Relaxed structures: SrIrRh

In SrIrRh, every Sr atom was replaced by Ca or Ba. Each began in the structure of SrIrRh, and the atoms and the lattice relaxed within its symmetry.

SrIrRh (Imma), relaxed in PBEsol (our DFT code):
{"group": "Imma", "cell": {"a": 5.259, "b": 5.478, "c": 7.71}, "sites": [["Ir", "4c", 0.25, 0.25, 0.25], ["Rh", "4a", 0, 0, 0], ["Sr", "4e", 0, 0.25, 0.6244]]}

SrIrRh (Imma), relaxed in MS-B86bl (VASP):
{"group": "Imma", "cell": {"a": 5.27, "b": 5.551, "c": 7.801}, "sites": [["Ir", "4c", 0.25, 0.25, 0.25], ["Rh", "4a", 0, 0, 0], ["Sr", "4e", 0, 0.25, 0.624]]}

SrIrRh (Imma), relaxed in HSE06 (our DFT code):
{"group": "Imma", "cell": {"a": 5.24, "b": 5.516, "c": 7.808}, "sites": [["Ir", "4c", 0.25, 0.25, 0.25], ["Rh", "4a", 0, 0, 0], ["Sr", "4e", 0, 0.25, 0.6232]]}

CaIrRh (Imma), relaxed in PBEsol (our DFT code):
{"group": "Imma", "cell": {"a": 5.183, "b": 5.327, "c": 7.539}, "sites": [["Ca", "4e", 0, 0.25, 0.6237], ["Ir", "4c", 0.25, 0.25, 0.25], ["Rh", "4a", 0, 0, 0]]}

CaIrRh (Imma), relaxed in MS-B86bl (VASP):
{"group": "Imma", "cell": {"a": 5.193, "b": 5.396, "c": 7.618}, "sites": [["Ca", "4e", 0, 0.25, 0.6234], ["Ir", "4c", 0.25, 0.25, 0.25], ["Rh", "4a", 0, 0, 0]]}

CaIrRh (Imma), relaxed in HSE06 (our DFT code):
{"group": "Imma", "cell": {"a": 5.161, "b": 5.358, "c": 7.633}, "sites": [["Ca", "4e", 0, 0.25, 0.6227], ["Ir", "4c", 0.25, 0.25, 0.25], ["Rh", "4a", 0, 0, 0]]}

BaIrRh (Imma), relaxed in PBEsol (our DFT code):
{"group": "Imma", "cell": {"a": 5.306, "b": 5.622, "c": 7.884}, "sites": [["Ba", "4e", 0, 0.25, 0.6246], ["Ir", "4c", 0.25, 0.25, 0.25], ["Rh", "4a", 0, 0, 0]]}

BaIrRh (Imma), relaxed in MS-B86bl (VASP):
{"group": "Imma", "cell": {"a": 5.289, "b": 5.686, "c": 7.997}, "sites": [["Ba", "4e", 0, 0.25, 0.6238], ["Ir", "4c", 0.25, 0.25, 0.25], ["Rh", "4a", 0, 0, 0]]}

BaIrRh (Imma), relaxed in HSE06 (our DFT code):
{"group": "Imma", "cell": {"a": 5.309, "b": 5.663, "c": 7.983}, "sites": [["Ba", "4e", 0, 0.25, 0.6232], ["Ir", "4c", 0.25, 0.25, 0.25], ["Rh", "4a", 0, 0, 0]]}

CaIrRh (Imma), held on the lattice of SrIrRh, relaxed in r2SCAN (our DFT code):
{"group": "Imma", "cell": {"a": 5.287, "b": 5.529, "c": 7.79}, "sites": [["Ca", "4e", 0, 0.25, 0.6218], ["Ir", "4c", 0.25, 0.25, 0.25], ["Rh", "4a", 0, 0, 0]]}

CaIrRh (Imma), held on the lattice of SrIrRh, relaxed in PBEsol (our DFT code):
{"group": "Imma", "cell": {"a": 5.259, "b": 5.478, "c": 7.71}, "sites": [["Ca", "4e", 0, 0.25, 0.6226], ["Ir", "4c", 0.25, 0.25, 0.25], ["Rh", "4a", 0, 0, 0]]}

CaIrRh (Imma), held on the lattice of SrIrRh, relaxed in MS-B86bl (VASP):
{"group": "Imma", "cell": {"a": 5.27, "b": 5.551, "c": 7.801}, "sites": [["Ca", "4e", 0, 0.25, 0.6223], ["Ir", "4c", 0.25, 0.25, 0.25], ["Rh", "4a", 0, 0, 0]]}

CaIrRh (Imma), held on the lattice of SrIrRh, relaxed in HSE06 (our DFT code):
{"group": "Imma", "cell": {"a": 5.241, "b": 5.517, "c": 7.808}, "sites": [["Ca", "4e", 0, 0.25, 0.6212], ["Ir", "4c", 0.25, 0.25, 0.25], ["Rh", "4a", 0, 0, 0]]}
